Relaxed structures: AgInTe2

One point defect at a time was put into AgInTe2: Te-on-In antisite; Te vacancy. The perfect cell has 32 atoms. Its lattice was held, and the atoms relaxed.

A neutral Te-on-In antisite in AgInTe2 (I-42d), 32-atom cell, spin-polarized, relaxed in r2SCAN:
{"group": "I-4", "cell": {"a": 9.22, "c": 25.671}, "sites": [["Ag", "4e", 0, 0, 0.2582], ["Ag", "4f", 0, 0.5, 0.003], ["Ag", "8g", 0.2464, 0.2501, 0.1241], ["In", "2a", 0, 0, 0], ["In", "2b", 0, 0, 0.5], ["In", "2d", 0, 0.5, 0.75], ["In", "8g", 0.2423, 0.2479, 0.8758], ["Te", "2c", 0, 0.5, 0.25], ["Te", "8g", 0.0013, 0.2538, 0.6851], ["Te", "8g", 0.0019, 0.2503, 0.4361], ["Te", "8g", 0.0029, 0.2233, 0.187], ["Te", "8g", 0.0051, 0.7461, 0.9396]]}

A neutral Te-on-In antisite in AgInTe2 (I-42d), 32-atom cell, spin-polarized, relaxed in PBE:
{"group": "I-4", "cell": {"a": 9.289, "c": 25.999}, "sites": [["Ag", "4e", 0, 0, 0.2564], ["Ag", "4f", 0, 0.5, 0.0024], ["Ag", "8g", 0.2482, 0.2497, 0.1242], ["In", "2a", 0, 0, 0], ["In", "2b", 0, 0, 0.5], ["In", "2d", 0, 0.5, 0.75], ["In", "8g", 0.2437, 0.2483, 0.8758], ["Te", "2c", 0, 0.5, 0.25], ["Te", "8g", 0.0001, 0.7483, 0.4364], ["Te", "8g", 0.002, 0.2515, 0.6856], ["Te", "8g", 0.0043, 0.2251, 0.1868], ["Te", "8g", 0.0055, 0.7454, 0.9393]]}

A neutral Te vacancy in AgInTe2 (I-42d), 32-atom cell, relaxed in r2SCAN:
{"group": "C2", "cell": {"a": 13.039, "b": 13.039, "c": 14.396, "beta": 116.93}, "sites": [["Ag", "4c", 0.1796, 0.3168, 0.6382], ["Ag", "4c", 0.1901, 0.8079, 0.6172], ["Ag", "4c", 0.2031, 0.046, 0.1342], ["Ag", "4c", 0.2355, 0.6021, 0.1561], ["In", "4c", 0.0363, 0.3118, 0.9128], ["In", "4c", 0.0613, 0.5554, 0.3717], ["In", "4c", 0.0633, 0.0642, 0.373], ["In", "4c", 0.0673, 0.8157, 0.8775], ["Te", "2a", 0, 0.9403, 0], ["Te", "2b", 0, 0.1888, 0.5], ["Te", "2b", 0, 0.6804, 0.5], ["Te", "4c", 0.1058, 0.4214, 0.7698], ["Te", "4c", 0.1226, 0.6938, 0.2531], ["Te", "4c", 0.1283, 0.9362, 0.7454], ["Te", "4c", 0.1324, 0.1808, 0.2457], ["Te", "4c", 0.2431, 0.1894, 0.0054], ["Te", "4c", 0.2487, 0.4335, 0.5081]]}

A neutral Te vacancy in AgInTe2 (I-42d), 32-atom cell, relaxed in PBE:
{"group": "C2", "cell": {"a": 13.137, "b": 13.137, "c": 14.565, "beta": 116.81}, "sites": [["Ag", "4c", 0.18, 0.3166, 0.6355], ["Ag", "4c", 0.1898, 0.8085, 0.6184], ["Ag", "4c", 0.2025, 0.0469, 0.1329], ["Ag", "4c", 0.2339, 0.6, 0.1545], ["In", "4c", 0.0368, 0.3114, 0.9109], ["In", "4c", 0.0604, 0.556, 0.3716], ["In", "4c", 0.0641, 0.0642, 0.3735], ["In", "4c", 0.0661, 0.8155, 0.8772], ["Te", "2a", 0, 0.9418, 0], ["Te", "2b", 0, 0.1899, 0.5], ["Te", "2b", 0, 0.6829, 0.5], ["Te", "4c", 0.1084, 0.4217, 0.768], ["Te", "4c", 0.1246, 0.6935, 0.2532], ["Te", "4c", 0.1283, 0.9364, 0.7455], ["Te", "4c", 0.1344, 0.1808, 0.2465], ["Te", "4c", 0.2442, 0.1882, 0.0054], ["Te", "4c", 0.2482, 0.4328, 0.5065]]}
